Relaxed structures: NiSi

Films of NiSi with (010) faces were cut to different thicknesses. Each has the bulk's composition, and bare surfaces. The in-plane lattice was held at the bulk's, and all atoms relaxed.

The (010) surface of NiSi (Pmmn), 4.9 Å film, relaxed in r2SCAN (VASP):
6
Lattice="4.6629 0 0 0 2.9901 0 0 0 16.2514" pbc="T T F"
Si 3.947 0 6.565
Ni 1.595 0 6.656
Si 0.715 1.495 8.126
Ni 3.058 1.495 8.126
Ni 1.595 0 9.595
Si 3.947 0 9.686

The (010) surface of NiSi (Pmmn), 4.9 Å film, relaxed in BLYP (SIESTA):
6
Lattice="4.7571 0 0 0 3.197 0 0 0 16.2514" pbc="T T F"
Si 4.018 0 6.548
Ni 1.616 0 6.711
Si 0.736 1.599 8.126
Ni 3.153 1.599 8.126
Ni 1.616 0 9.54
Si 4.018 0 9.703

The (010) surface of NiSi (Pmmn), 8.1 Å film, relaxed in r2SCAN (VASP):
10
Lattice="4.6629 0 0 0 2.9901 0 0 0 19.5028" pbc="T T F"
Si 3.947 0 6.536
Ni 1.617 0 6.656
Si 0.719 1.495 8.094
Ni 3.067 1.495 8.162
Ni 1.565 0 9.751
Si 3.919 0 9.751
Ni 3.067 1.495 11.341
Si 0.719 1.495 11.408
Ni 1.617 0 12.847
Si 3.947 0 12.967

The (010) surface of NiSi (Pmmn), 8.1 Å film, relaxed in BLYP (SIESTA):
10
Lattice="4.7571 0 0 0 3.197 0 0 0 19.5028" pbc="T T F"
Si 4.014 0 6.501
Ni 1.637 0 6.687
Si 0.747 1.599 8.074
Ni 3.157 1.599 8.155
Ni 1.574 0 9.751
Si 3.986 0 9.751
Ni 3.157 1.599 11.347
Si 0.747 1.599 11.429
Ni 1.637 0 12.815
Si 4.014 0 13.002

The (010) surface of NiSi (Pmmn), 11.4 Å film, relaxed in r2SCAN (VASP):
14
Lattice="4.6629 0 0 0 2.9901 0 0 0 22.7542" pbc="T T F"
Si 3.952 0 6.513
Ni 1.625 0 6.656
Si 0.72 1.495 8.083
Ni 3.073 1.495 8.165
Ni 1.577 0 9.755
Si 3.922 0 9.755
Si 0.719 1.495 11.377
Ni 3.049 1.495 11.377
Ni 1.577 0 12.999
Si 3.922 0 12.999
Ni 3.073 1.495 14.589
Si 0.72 1.495 14.672
Ni 1.625 0 16.098
Si 3.952 0 16.241

The (010) surface of NiSi (Pmmn), 11.4 Å film, relaxed in BLYP (SIESTA):
14
Lattice="4.7571 0 0 0 3.197 0 0 0 22.7542" pbc="T T F"
Si 4.018 0 6.477
Ni 1.641 0 6.685
Si 0.749 1.599 8.059
Ni 3.162 1.599 8.155
Si 3.989 0 9.745
Ni 1.591 0 9.763
Si 0.748 1.599 11.377
Ni 3.137 1.599 11.377
Ni 1.591 0 12.991
Si 3.989 0 13.009
Ni 3.162 1.599 14.599
Si 0.749 1.599 14.695
Ni 1.641 0 16.069
Si 4.018 0 16.278

The (010) surface of NiSi (Pmmn), 14.6 Å film, relaxed in r2SCAN (VASP):
18
Lattice="4.6629 0 0 0 2.9901 0 0 0 26.0056" pbc="T T F"
Si 3.954 0 6.528
Ni 1.625 0 6.666
Si 0.725 1.495 8.093
Ni 3.073 1.495 8.174
Ni 1.583 0 9.777
Si 3.925 0 9.756
Si 0.719 1.495 11.375
Ni 3.054 1.495 11.395
Ni 1.59 0 13.003
Si 3.929 0 13.003
Si 0.719 1.495 14.63
Ni 3.054 1.495 14.611
Ni 1.583 0 16.229
Si 3.925 0 16.249
Ni 3.073 1.495 17.831
Si 0.725 1.495 17.913
Ni 1.625 0 19.34
Si 3.954 0 19.478

The (010) surface of NiSi (Pmmn), 14.6 Å film, relaxed in PBEsol (Quantum ESPRESSO):
18
Lattice="4.6689 0 0 0 2.9838 0 0 0 26.0056" pbc="T T F"
Si 3.957 0 6.53
Ni 1.628 0 6.678
Si 0.73 1.492 8.107
Ni 3.079 1.492 8.18
Ni 1.585 0 9.782
Si 3.924 0 9.762
Si 0.723 1.492 11.378
Ni 3.057 1.492 11.398
Ni 1.59 0 13.003
Si 3.929 0 13.003
Si 0.723 1.492 14.627
Ni 3.057 1.492 14.607
Ni 1.585 0 16.224
Si 3.924 0 16.243
Ni 3.079 1.492 17.825
Si 0.73 1.492 17.898
Ni 1.628 0 19.328
Si 3.957 0 19.476

The (010) surface of NiSi (Pmmn), 14.6 Å film, relaxed in BLYP (SIESTA):
18
Lattice="4.7571 0 0 0 3.197 0 0 0 26.0056" pbc="T T F"
Si 4.018 0 6.466
Ni 1.642 0 6.678
Si 0.75 1.599 8.048
Ni 3.162 1.599 8.148
Si 3.989 0 9.73
Ni 1.594 0 9.765
Si 0.755 1.599 11.363
Ni 3.142 1.599 11.382
Ni 1.603 0 13.003
Si 3.991 0 13.003
Si 0.755 1.599 14.642
Ni 3.142 1.599 14.624
Ni 1.594 0 16.241
Si 3.989 0 16.276
Ni 3.162 1.599 17.857
Si 0.75 1.599 17.957
Ni 1.642 0 19.328
Si 4.018 0 19.54
